Relaxed structures: TiCu

Films of TiCu with (100) faces were cut to different thicknesses. Each has the bulk's composition, and bare surfaces. The in-plane lattice was held at the bulk's, and all atoms relaxed.

The (100) surface of TiCu (P4/nmm), 4.6 Å film, relaxed in PBEsol (GPAW):
6
Lattice="3.0818 0 0 0 5.8427 0 0 0 16.0818" pbc="T T F"
Cu 1.541 0.689 6.589
Ti 1.541 3.699 6.575
Ti 0 2.125 8.041
Cu 0 5.193 8.041
Cu 1.541 0.689 9.493
Ti 1.541 3.699 9.507

The (100) surface of TiCu (P4/nmm), 6.2 Å film, relaxed in PBEsol (GPAW):
8
Lattice="3.0818 0 0 0 5.8427 0 0 0 17.6226" pbc="T T F"
Cu 1.541 0.716 6.545
Ti 1.541 3.701 6.578
Ti 0 2.073 8.043
Cu 0 5.205 7.971
Ti 1.541 3.77 9.579
Cu 1.541 0.638 9.652
Ti 0 2.141 11.045
Cu 0 5.126 11.078

The (100) surface of TiCu (P4/nmm), 7.7 Å film, relaxed in PBEsol (GPAW):
10
Lattice="3.0818 0 0 0 5.8427 0 0 0 19.1635" pbc="T T F"
Cu 1.541 0.722 6.559
Ti 1.541 3.673 6.56
Cu 0 5.195 7.947
Ti 0 2.093 8.055
Cu 1.541 0.612 9.582
Ti 1.541 3.801 9.582
Ti 0 2.093 11.109
Cu 0 5.195 11.217
Cu 1.541 0.722 12.605
Ti 1.541 3.673 12.603

The (100) surface of TiCu (P4/nmm), 9.2 Å film, relaxed in PBEsol (GPAW):
12
Lattice="3.0818 0 0 0 5.8427 0 0 0 20.7044" pbc="T T F"
Cu 1.541 0.725 6.557
Ti 1.541 3.691 6.565
Ti 0 2.097 8.046
Cu 0 5.195 7.963
Cu 1.541 0.628 9.569
Ti 1.541 3.789 9.594
Ti 0 2.054 11.111
Cu 0 5.215 11.135
Cu 1.541 0.648 12.741
Ti 1.541 3.746 12.658
Ti 0 2.152 14.139
Cu 0 5.117 14.148
